Relaxed structures: CH4N2O

In CH4N2O, every O atom was replaced by S, Se or Te. Each began in the structure of CH4N2O, and the atoms and the lattice relaxed within its symmetry.

CH4N2O (P4/nmm), relaxed in r2SCAN+D3(BJ) (VASP):
{"group": "P4/nmm", "origin": 2, "cell": {"a": 4.964, "c": 5.542}, "sites": [["C", "2c", 0.25, 0.25, 0.4994], ["H", "8i", 0.0801, 0.75, 0.108], ["N", "2a", 0.25, 0.75, 0], ["N", "2c", 0.25, 0.25, 0.7158], ["O", "2c", 0.25, 0.25, 0.2824]]}

CH4N2O (P4/nmm), relaxed in rev-vdW-DF2 (VASP):
{"group": "P4/nmm", "origin": 2, "cell": {"a": 5.028, "c": 5.605}, "sites": [["C", "2c", 0.25, 0.25, 0.5074], ["H", "8i", 0.0803, 0.75, 0.1077], ["N", "2a", 0.25, 0.75, 0], ["N", "2c", 0.25, 0.25, 0.7227], ["O", "2c", 0.25, 0.25, 0.2916]]}

CH4N2O (P4/nmm), relaxed in HSE06+D3(BJ) (VASP):
{"group": "P4/nmm", "origin": 2, "cell": {"a": 5.041, "c": 5.585}, "sites": [["C", "2c", 0.25, 0.25, 0.5134], ["H", "8i", 0.0826, 0.75, 0.1064], ["N", "2a", 0.25, 0.75, 0], ["N", "2c", 0.25, 0.25, 0.7273], ["O", "2c", 0.25, 0.25, 0.299]]}

CH4N2O (P4/nmm), relaxed in LDA (SIESTA):
{"group": "P4/nmm", "origin": 2, "cell": {"a": 4.839, "c": 5.406}, "sites": [["C", "2c", 0.25, 0.25, 0.4977], ["H", "8i", 0.0691, 0.75, 0.1138], ["N", "2a", 0.25, 0.75, 0], ["N", "2c", 0.25, 0.25, 0.7247], ["O", "2c", 0.25, 0.25, 0.274]]}

CH4N2S (P4/nmm), relaxed in r2SCAN+D3(BJ) (VASP):
{"group": "P4/nmm", "origin": 2, "cell": {"a": 5.332, "c": 6.146}, "sites": [["C", "2c", 0.25, 0.25, 0.5954], ["H", "8i", 0.0909, 0.75, 0.0962], ["N", "2a", 0.25, 0.75, 0], ["N", "2c", 0.25, 0.25, 0.7897], ["S", "2c", 0.25, 0.25, 0.3355]]}

CH4N2S (P4/nmm), relaxed in rev-vdW-DF2 (VASP):
{"group": "P4/nmm", "origin": 2, "cell": {"a": 5.36, "c": 6.201}, "sites": [["C", "2c", 0.25, 0.25, 0.5975], ["H", "8i", 0.09, 0.75, 0.0962], ["N", "2a", 0.25, 0.75, 0], ["N", "2c", 0.25, 0.25, 0.7912], ["S", "2c", 0.25, 0.25, 0.3387]]}

CH4N2S (P4/nmm), relaxed in HSE06+D3(BJ) (VASP):
{"group": "P4/nmm", "origin": 2, "cell": {"a": 5.367, "c": 6.14}, "sites": [["C", "2c", 0.25, 0.25, 0.5978], ["H", "8i", 0.0924, 0.75, 0.096], ["N", "2a", 0.25, 0.75, 0], ["N", "2c", 0.25, 0.25, 0.7911], ["S", "2c", 0.25, 0.25, 0.3377]]}

CH4N2Se (P4/nmm), relaxed in r2SCAN+D3(BJ) (VASP):
{"group": "P4/nmm", "origin": 2, "cell": {"a": 5.496, "c": 6.225}, "sites": [["C", "2c", 0.25, 0.25, 0.6138], ["H", "8i", 0.096, 0.75, 0.0948], ["N", "2a", 0.25, 0.75, 0], ["N", "2c", 0.25, 0.25, 0.8049], ["Se", "2c", 0.25, 0.25, 0.3317]]}

CH4N2Se (P4/nmm), relaxed in rev-vdW-DF2 (VASP):
{"group": "P4/nmm", "origin": 2, "cell": {"a": 5.531, "c": 6.266}, "sites": [["C", "2c", 0.25, 0.25, 0.6156], ["H", "8i", 0.0952, 0.75, 0.095], ["N", "2a", 0.25, 0.75, 0], ["N", "2c", 0.25, 0.25, 0.8066], ["Se", "2c", 0.25, 0.25, 0.333]]}

CH4N2Se (P4/nmm), relaxed in HSE06+D3(BJ) (VASP):
{"group": "P4/nmm", "origin": 2, "cell": {"a": 5.515, "c": 6.222}, "sites": [["C", "2c", 0.25, 0.25, 0.6146], ["H", "8i", 0.0971, 0.75, 0.0946], ["N", "2a", 0.25, 0.75, 0], ["N", "2c", 0.25, 0.25, 0.8045], ["Se", "2c", 0.25, 0.25, 0.3322]]}

CH4N2Se (P4/nmm), relaxed in LDA (SIESTA) (doubtful: it relaxed to a cell whose proportions differ from the given one's by over 8%):
{"group": "P4/nmm", "origin": 2, "cell": {"a": 5.143, "c": 6.389}, "sites": [["C", "2c", 0.25, 0.25, 0.6131], ["H", "8i", 0.0781, 0.75, 0.095], ["N", "2a", 0.25, 0.75, 0], ["N", "2c", 0.25, 0.25, 0.8047], ["Se", "2c", 0.25, 0.25, 0.3386]]}

CH4N2Te (P4/nmm), relaxed in r2SCAN+D3(BJ) (VASP):
{"group": "P4/nmm", "origin": 2, "cell": {"a": 5.761, "c": 6.411}, "sites": [["C", "2c", 0.25, 0.25, 0.6457], ["H", "8i", 0.1035, 0.75, 0.092], ["N", "2a", 0.25, 0.75, 0], ["N", "2c", 0.25, 0.25, 0.8306], ["Te", "2c", 0.25, 0.25, 0.3361]]}

CH4N2Te (P4/nmm), relaxed in rev-vdW-DF2 (VASP):
{"group": "P4/nmm", "origin": 2, "cell": {"a": 5.794, "c": 6.432}, "sites": [["C", "2c", 0.25, 0.25, 0.6474], ["H", "8i", 0.1028, 0.75, 0.0925], ["N", "2a", 0.25, 0.75, 0], ["N", "2c", 0.25, 0.25, 0.8328], ["Te", "2c", 0.25, 0.25, 0.3359]]}

CH4N2Te (P4/nmm), relaxed in HSE06+D3(BJ) (VASP):
{"group": "P4/nmm", "origin": 2, "cell": {"a": 5.763, "c": 6.376}, "sites": [["C", "2c", 0.25, 0.25, 0.6459], ["H", "8i", 0.1042, 0.75, 0.0925], ["N", "2a", 0.25, 0.75, 0], ["N", "2c", 0.25, 0.25, 0.8306], ["Te", "2c", 0.25, 0.25, 0.3338]]}
